Relaxed structures: RuAl

In RuAl, every Ru atom was replaced by Co, Ni, Rh or Ir. Each began in the structure of RuAl, and the atoms and the lattice relaxed within its symmetry.

NiAl (Pm-3m), held on the lattice of RuAl, spin-polarized, relaxed in LDA (Quantum ESPRESSO):
{"group": "Pm-3m", "cell": {"a": 2.954}, "sites": [["Al", "1a", 0, 0, 0], ["Ni", "1b", 0.5, 0.5, 0.5]]}
